Relaxed structures from a DFT study of interstitial Al in BN (P63/mmc)

They can include metastable forms and reference structures, such as a clean host or a free molecule. Learned potentials proposed many of the starting structures, and made any amorphous part.

A periodic cell (AlB48N48, charge -2, net moment 1 μB), relaxed in r2SCAN+rVV10 with forces of up to 0.14 eV/Å left:
97
Lattice="3.7508 -6.4965 6.5286 -7.5016 0 6.5286 -5.001 -8.662 0" pbc="T T T"
B -3.731 -9.375 1.629
B 0.008 -2.883 1.581
N 0.024 -1.434 1.622
N -6.215 -7.941 1.693
N -3.723 -7.939 1.697
B -4.99 -7.222 1.696
B -2.475 -7.197 1.746
N -4.971 -5.77 1.664
N -1.218 -3.592 1.681
B -2.453 -2.891 1.732
N -2.485 -1.435 1.748
B -1.227 -0.7 1.703
B -3.702 -5.064 1.769
N -3.725 -3.607 1.781
N -2.471 -5.782 1.884
B -1.116 -5.073 2.144
B -0.461 -5.18 3.792
N 1.141 -4.997 4.254
B -3.759 -12.235 4.614
N -2.506 -11.552 4.742
N -4.987 -11.522 4.848
B -1.249 -3.605 4.824
N -2.513 -2.887 4.811
B -7.517 -10.114 4.859
B -5 -10.097 4.899
B -2.503 -10.115 4.884
N -8.775 -9.397 4.894
N -6.262 -9.39 4.901
N -3.746 -9.382 4.93
B -8.772 -7.956 4.884
B -6.258 -7.952 4.9
N -7.514 -7.24 4.899
N -5 -7.227 4.937
B -7.51 -5.802 4.88
B -5.001 -5.786 4.924
N -6.256 -5.07 4.876
B -6.268 -3.627 4.869
B -3.752 -3.617 4.884
N -5.015 -2.903 4.883
B -5.025 -1.46 4.865
N -1.253 -9.419 4.951
B -3.738 -7.941 4.993
N -3.745 -5.065 4.963
N -2.482 -7.235 5.129
B -2.495 -5.791 5.092
B -1.216 -7.98 5.161
N -1.245 -5.032 5.172
N 0.041 -7.357 5.359
Al 0.368 -5.648 5.973
B -3.752 -13.735 7.81
N -7.463 -5.786 7.911
B -6.242 -5.068 7.934
N -6.226 -7.948 8.022
B -7.474 -7.201 8.025
B -4.981 -7.223 8.042
N -4.97 -5.78 7.969
N -6.229 -3.61 8.011
B -7.48 -11.553 8.141
N -9.978 -10.104 8.125
N -7.481 -10.108 8.121
B -8.73 -9.373 8.143
B -6.23 -9.383 8.114
B -3.735 -5.059 8.102
N -3.732 -3.613 8.093
B -4.989 -2.886 8.068
N -6.234 -12.274 8.211
N -3.73 -12.255 8.172
B -4.962 -11.554 8.202
B -2.488 -11.56 8.203
N -4.986 -10.103 8.185
N -2.482 -10.105 8.241
B -3.73 -9.39 8.194
N -8.723 -7.936 8.18
N -3.736 -7.945 8.163
B -1.225 -9.397 8.301
B -2.487 -7.229 8.265
N -2.5 -5.783 8.264
B -1.246 -5.062 8.335
N -1.245 -7.953 8.364
B 0.008 -7.222 8.383
N -0.024 -5.792 8.392
B -5.093 -5.785 11.006
N -8.819 -13.74 11.169
N -5.062 -7.233 11.206
B -7.554 -14.455 11.314
B -8.776 -12.296 11.26
B -3.794 -7.949 11.3
N -2.535 -7.236 11.342
N -6.289 -13.745 11.402
B -6.266 -12.304 11.384
N -7.521 -11.591 11.359
N -5.012 -11.588 11.369
B -5.008 -10.15 11.357
B -7.513 -10.149 11.413
N -6.256 -9.449 11.357
N -3.77 -9.398 11.359
B -6.283 -8.011 11.473
